Relaxed structures: Pb2ZrTiO6

In Pb2ZrTiO6, every Ti atom was replaced by Nb, Sn or Hf. Each began in the structure of Pb2ZrTiO6, and the atoms and the lattice relaxed within its symmetry.

Pb2ZrNbO6 (Pmm2), unstable to distortion according to a learned potential, relaxed in PBE (VASP):
{"group": "Pmm2", "cell": {"a": 4.155, "b": 8.263, "c": 4.19}, "sites": [["Nb", "1d", 0.5, 0.5, 0.4404], ["O", "1a", 0, 0, 0.517], ["O", "1b", 0, 0.5, 0.4689], ["O", "1c", 0.5, 0, 0.9776], ["O", "1d", 0.5, 0.5, 0.979], ["O", "2h", 0.5, 0.2565, 0.512], ["Pb", "2g", 0, 0.251, 0.8797], ["Zr", "1c", 0.5, 0, 0.4533]]}

Pb2ZrSnO6 (Amm2), unstable to distortion according to a learned potential, relaxed in PBE (VASP):
{"group": "Amm2", "cell": {"a": 8.271, "b": 5.909, "c": 6.009}, "sites": [["O", "4c", 0.2529, 0, 0.5291], ["O", "4d", 0, 0.2358, 0.7709], ["O", "4e", 0.5, 0.2305, 0.7761], ["Pb", "4c", 0.253, 0, 0.9338], ["Sn", "2b", 0.5, 0, 0.4937], ["Zr", "2a", 0, 0, 0.4864]]}

Pb2ZrHfO6 (Amm2), relaxed in PBE (VASP):
{"group": "Amm2", "cell": {"a": 8.315, "b": 5.897, "c": 6.029}, "sites": [["Hf", "2b", 0.5, 0, 0.4901], ["O", "4c", 0.2518, 0, 0.5331], ["O", "4d", 0, 0.2354, 0.7739], ["O", "4e", 0.5, 0.2375, 0.7723], ["Pb", "4c", 0.2513, 0, 0.9314], ["Zr", "2a", 0, 0, 0.4884]]}

Pb2ZrSnO6 (Pm), held on the lattice of Pb2ZrTiO6, relaxed in PBE (VASP):
{"group": "Pm", "cell": {"a": 4.034, "b": 7.987, "c": 4.451, "beta": 90.01}, "sites": [["O", "1a", 0.5006, 0, 0.0202], ["O", "1a", 0, 0, 0.4789], ["O", "1b", 0.0001, 0.5, 0.4798], ["O", "1b", 0.5013, 0.5, 0.0264], ["O", "2c", 0.5005, 0.2532, 0.4844], ["Pb", "2c", 0.9986, 0.2538, 0.1256], ["Sn", "1b", 0.5, 0.5, 0.5754], ["Zr", "1a", 0.4998, 0, 0.5796]]}
